Computed properties of TiCoSi (F-43m)

TiCoSi was modelled from MoCoSi (F-43m; itself made from CoSi2 by substitution) by replacing Mo by W, then replacing W by Ti.

The geometry is from r2SCAN (VASP, 500 eV cutoff) under symmetry constraints. Values from PBEsol (Quantum ESPRESSO), the machine-learned potential SevenNet-l3i5 and LDA (GPAW) follow a separate relaxation.

Computing times, on virtual CPUs of a shared Intel Xeon server
Method | k-points | One run
r2SCAN (VASP) | 11×11×11 | not given
r2SCAN (GPAW) | 11×11×11 | 73 s on 2 CPUs
PBEsol (Quantum ESPRESSO) | 11×11×11 | not given
LDA (GPAW) | 11×11×11 | 26 s on 2 CPUs
r2SCAN+rVV10 (VASP) | 11×11×11 | not given
SevenNet-l3i5 | n/a | under 1 s on 1 CPU
One run is the wall time to compute the 3-atom cell from scratch, at fixed geometry with those k-points, plus any analysis of its bands, orbitals and charges, which differs between methods.

The properties listed below are for a state with no moment on Co. The Fermi velocity is from interpolated bands, which at times puts it 10 to 20% too low. The density of states is a broadened average over interpolated bands, and can be 20% or more from the value at the Fermi level itself.

Property | r2SCAN | PBEsol | SevenNet-l3i5 | LDA
Formation energy (eV/atom) | −0.545 | −0.617 | −0.726 | −0.680
Volume per atom (Å³) | 14.17 | 13.93 | 14.20 | 13.63
Bulk modulus (GPa) | n/a | n/a | 191 | n/a
Density of states at E_F (states/eV per atom) | 1.79 | 1.88 | n/a | 1.90
Shear modulus (GPa) | n/a | n/a | 44 | n/a
Debye temperature from elasticity (K) | n/a | n/a | 404 | n/a
Highest phonon at Γ (cm⁻¹) | n/a | 320 | 315 | n/a
Mean Fermi velocity (10⁵ m/s) | 1.6 | 1.5 | n/a | 1.5

It has no band gap in r2SCAN, and the states at the Fermi level are mainly Ti d and Co d.

A sample of this composition has been made, with a cell that fits Pnma (Landrum et al., 1998).

At 0 K, PBEsol finds no imaginary vibration at the zone centre.

The crystal is cubic (F-43m). Its primitive cell in extended XYZ format, in Å:
3
Lattice="0 2.7697 2.7697 2.7697 0 2.7697 2.7697 2.7697 0" pbc="T T T"
Si 4.155 4.155 4.155
Co 0 0 0
Ti 1.385 1.385 1.385